Relaxed structures: CdHg2Te3

In CdHg2Te3, every Te atom was replaced by S or Se. Each began in the structure of CdHg2Te3, and the atoms and the lattice relaxed within its symmetry.

CdHg2S3 (C2), relaxed in PBEsol (Quantum ESPRESSO) (doubtful):
{"group": "C2", "cell": {"a": 6.949, "b": 4.213, "c": 9.487, "beta": 94.3}, "sites": [["Cd", "2b", 0, 0.6304, 0.5], ["Hg", "4c", 0.1479, 0.1518, 0.1689], ["S", "2a", 0, 0.5103, 0], ["S", "4c", 0.2373, 0.2778, 0.6577]]}
